Relaxed structures: InAlP2

In InAlP2, one In atom in 7 was replaced by Mg, Ge or Sn. All runs used one cell of 28 atoms, in which the atoms and the lattice relaxed.

Mg substituting for In in InAlP2 (R3m), 1 in 7, relaxed in PBE (Quantum ESPRESSO):
{"group": "R3", "cell": {"a": 10.637, "c": 20.033}, "sites": [["Al", "3a", 0, 0, 0.7153], ["Al", "9b", 0.048, 0.8092, 0.3808], ["Al", "9b", 0.1446, 0.4311, 0.7142], ["In", "9b", 0.049, 0.8074, 0.8802], ["In", "9b", 0.1447, 0.4253, 0.213], ["Mg", "3a", 0, 0, 0.2086], ["P", "3a", 0, 0, 0.083], ["P", "3a", 0, 0, 0.5962], ["P", "9b", 0.0456, 0.815, 0.2631], ["P", "9b", 0.0485, 0.8098, 0.7513], ["P", "9b", 0.1422, 0.4268, 0.5954], ["P", "9b", 0.143, 0.4281, 0.0843]]}

Ge substituting for In in InAlP2 (R3m), 1 in 7, spin-polarized, relaxed in PBE (Quantum ESPRESSO):
{"group": "R3", "cell": {"a": 10.631, "c": 19.962}, "sites": [["Al", "3a", 0, 0, 0.1434], ["Al", "9b", 0.0485, 0.2371, 0.8092], ["Al", "9b", 0.145, 0.7137, 0.1428], ["Ge", "3a", 0, 0, 0.6418], ["In", "9b", 0.05, 0.2413, 0.3106], ["In", "9b", 0.1453, 0.7198, 0.6445], ["P", "3a", 0, 0, 0.2623], ["P", "3a", 0, 0, 0.7699], ["P", "9b", 0.0481, 0.2393, 0.4399], ["P", "9b", 0.0527, 0.2395, 0.9278], ["P", "9b", 0.1416, 0.7132, 0.774], ["P", "9b", 0.152, 0.7108, 0.262]]}

Sn substituting for In in InAlP2 (R3m), 1 in 7, relaxed in PBE (Quantum ESPRESSO):
{"group": "R3", "cell": {"a": 10.681, "c": 20.079}, "sites": [["Al", "3a", 0, 0, 0.857], ["Al", "9b", 0.0476, 0.8102, 0.5249], ["Al", "9b", 0.1423, 0.427, 0.8564], ["In", "9b", 0.05, 0.8123, 0.0225], ["In", "9b", 0.1426, 0.4289, 0.3555], ["P", "3a", 0, 0, 0.2238], ["P", "3a", 0, 0, 0.7385], ["P", "9b", 0.0473, 0.8093, 0.8934], ["P", "9b", 0.0475, 0.8087, 0.4067], ["P", "9b", 0.1426, 0.4279, 0.2266], ["P", "9b", 0.1439, 0.4271, 0.7386], ["Sn", "3a", 0, 0, 0.3568]]}
